Crystal record: Ag3Cu3AlSn (Pm)

The starting structure is that of Cu3Sn (Pmmn), with half of the Sn replaced by Al and half of the Cu replaced by Ag in one ordered arrangement.

Our DFT code relaxed the cell in r2SCAN, with our DFT code's soft PAW datasets, plane waves to 500 eV, Gaussian smearing of 0.1 eV. A copy was also relaxed with PBE (our DFT code) and the machine-learned potential MACE-MPA-0.

Computing times, on virtual CPUs of a shared Intel Xeon (Granite Rapids) server
Method | k-points | One run
r2SCAN (our DFT code) | 7×8×6 | 2.2 min on 6 CPUs
r2SCAN (VASP) | 7×8×6 | not given
PBE (our DFT code) | 7×8×6 | 3.4 min on 2 CPUs
r2SCAN+D3(BJ) (our DFT code) | 7×8×6 | 4.9 min on 2 CPUs
MACE-MPA-0 | n/a | under 1 s on 1 CPU
One run is the wall time to compute the 8-atom cell from scratch, at fixed geometry with those k-points, plus any analysis of its bands, orbitals and charges, which differs between methods.

The density of states is a broadened average over interpolated bands, and can be 20% or more from the value at the Fermi level itself. The k-mesh alone can make changes of about 3% in the density of states, so its trend here is hardly resolved.

The crystal is monoclinic (Pm). Its primitive cell in JSON:
{"lattice_angstrom": [[4.7956, 0.0, -0.0081], [0.0, 4.4072, 0.0], [-0.0572, 0.0, 5.8846]], "species": ["Al", "Cu", "Cu", "Cu", "Ag", "Ag", "Ag", "Sn"], "fractional": [[0.6869, 0.5, 0.4674], [0.6763, 0.5, 0.0318], [0.8374, 0.0, 0.2512], [0.1425, 0.5, 0.2474], [0.8136, 0.0, 0.7463], [0.1791, 0.5, 0.7464], [0.3302, 0.0, 0.4879], [0.334, 0.0, 0.0216]]}

Property | Method and value
Formation energy (eV/atom) | r2SCAN gives 0.035, PBE gives 0.003, MACE-MPA-0 gives 0.006
Volume per atom (Å³) | r2SCAN gives 15.55, PBE gives 16.08, MACE-MPA-0 gives 16.02
Bulk modulus (GPa) | MACE-MPA-0 gives 90
Density of states at E_F (states/eV per atom) | r2SCAN gives 0.28, PBE gives 0.29

It has no band gap in r2SCAN.

At 0 K, MACE-MPA-0 finds no imaginary vibration in a supercell of 64 atoms. In r2SCAN it is unstable against its elements.